Crystal record: In5P3As2 (R-3m)

The starting structure is that of InP (Fm-3m), with 2/5 of the P replaced by As in one ordered arrangement.

The geometry is from r2SCAN (our DFT code, 500 eV cutoff) under symmetry constraints. Values from PBEsol (our DFT code) and the machine-learned potential SevenNet-0 follow a separate relaxation.

Computing times, on virtual CPUs of a shared AMD EPYC server
Method | k-points | One run
r2SCAN (our DFT code) | 10×10×10 | 2.6 min on 1 CPU
r2SCAN (VASP) | 10×10×10 | not given
PBEsol (our DFT code) | 10×10×10 | 92 s on 1 CPU
r2SCAN-L (VASP) | 10×10×10 | not given
r2SCAN+D4 (our DFT code) | 10×10×10 | 94 s on 1 CPU
HSE06 (our DFT code) | 10×10×10 | 75 s on 16 CPUs
SevenNet-0 | n/a | under 1 s on 1 CPU
One run is the wall time to compute the 10-atom cell from scratch, at fixed geometry with those k-points, plus any analysis of its bands, orbitals and charges, which differs between methods.

The formation energy's elemental references include orthorhombic P. The density of states is a broadened average over interpolated bands, and can be 20% or more from the value at the Fermi level itself.

Formation energy (eV/atom): r2SCAN gives −0.124, PBEsol gives −0.044, SevenNet-0 gives −0.055
Volume per atom (Å³): r2SCAN gives 21.62, PBEsol gives 21.22, SevenNet-0 gives 22.09
Bulk modulus (GPa): PBEsol gives 79, SevenNet-0 gives 74
Density of states at E_F (states/eV per atom): r2SCAN gives 0.45, PBEsol gives 0.48
Shear modulus (GPa): PBEsol gives 34, SevenNet-0 gives 36
Debye temperature from elasticity (K): PBEsol gives 276, SevenNet-0 gives 288
Highest phonon at Γ (cm⁻¹): PBEsol gives 241, SevenNet-0 gives 201

It has no band gap in r2SCAN, and the states at the Fermi level are mainly As p and P p. It has none in HSE06 either.

A sample of this composition has been made, with a cell that fits F-43m (Hudait et al., 2004).

At 0 K, PBEsol finds no imaginary vibration at the zone centre.

The crystal is trigonal, R-3m (No. 166, hexagonal axes), with a = 3.930 Å, c = 48.503 Å. Its sites are P 6c (0, 0, 0.1014), 3b (0, 0, 1/2); As 6c (0, 0, 0.2990); In 6c (0, 0, 0.4037), 3a (0, 0, 0), 6c (0, 0, 0.1987).